Relaxed structures: TaNbN2

The Nb and Ta atoms of TaNbN2 were arranged in different patterns on the sites that they share. All patterns used one cell of 16 atoms with 8 of these sites, and the atoms and the lattice relaxed.

TaNbN2 (P-6m2), P-6m2 order with 25% unlike pairs, relaxed in PBEsol (VASP):
{"group": "P-6m2", "cell": {"a": 2.93, "c": 5.731}, "sites": [["N", "2i", "2/3", "1/3", 0.2511], ["Nb", "1a", 0, 0, 0], ["Ta", "1b", 0, 0, 0.5]]}

TaNbN2 (P-6m2), P-6m2 order with 62% unlike pairs, relaxed in PBEsol (VASP):
{"group": "P-6m2", "cell": {"a": 5.86, "c": 5.73}, "sites": [["N", "2h", "1/3", "2/3", 0.252], ["N", "6n", 0.3333, 0.1666, 0.2501], ["Nb", "1b", 0, 0, 0.5], ["Nb", "3j", 0.0008, 0.5004, 0], ["Ta", "1a", 0, 0, 0], ["Ta", "3k", 0.5004, 0.0008, 0.5]]}
